Computed properties of Sr2AuCrO4 (P4/mmm)

Sr2AuCrO4 was built from Sr2CuCrO4 (P4/mmm; itself made from SrFeO2 by substitution) by replacing Cu by Au.

Structure relaxed by PBEsol in the program VASP. Also run on that structure: r2SCAN (VASP). Relaxed separately: the machine-learned potential PET-OMat-S.

Computing times, on virtual CPUs of a shared server
Method | k-points | One run
PBEsol (VASP) | 10×10×6 | 2.9 min on 4 CPUs
r2SCAN (VASP) | 10×10×6 | 6.4 min on 16 CPUs
PET-OMat-S | n/a | under 1 s on 1 CPU
One run is the wall time to compute the 8-atom cell from scratch, at fixed geometry with those k-points, plus any analysis of its bands, orbitals and charges, which differs between methods.

The density of states is a broadened average over interpolated bands, and can be 20% or more from the value at the Fermi level itself. The orbitals' densities at the program's own Fermi level add up to more than the PBEsol density of states. Two such values in three are over 10% too low, and some by half. PBEsol often misses the gap of magnetic compounds like this one. Bulk Sr2AuCrO4 was computed with parallel spins. At its relaxed geometry under PBEsol, one antiparallel start ends about 140 meV per magnetic atom lower, so the moment, gap and stability given are not the ground state's.

The crystal is tetragonal (P4/mmm). Its primitive cell in POSCAR format:
Sr2AuCrO4
1.0
4.1066 0 0
0 4.1066 0
0 0 6.7398
O Cr Au Sr
4 1 1 2
Direct
0.5 0 0
0 0.5 0
0.5 0 0.5
0 0.5 0.5
0 0 0
0 0 0.5
0.5 0.5 0.2495
0.5 0.5 0.7505

At 0 K, PET-OMat-S finds it unstable, with imaginary vibration at the zone centre (down to 30i cm⁻¹).

Property | Method and value
Formation energy (eV/atom) | PBEsol gives −1.813
Spin moment per atom (μB) | PBEsol gives 0.49, r2SCAN gives 0.50
Volume per atom (Å³) | PBEsol gives 14.21, PET-OMat-S gives 15.07
Bulk modulus (GPa) | PET-OMat-S gives 98
Density of states at E_F (states/eV per atom) | PBEsol gives 0.18, r2SCAN gives 0.09

It has no band gap in PBEsol, and the states at the Fermi level are mainly Cr d and O p.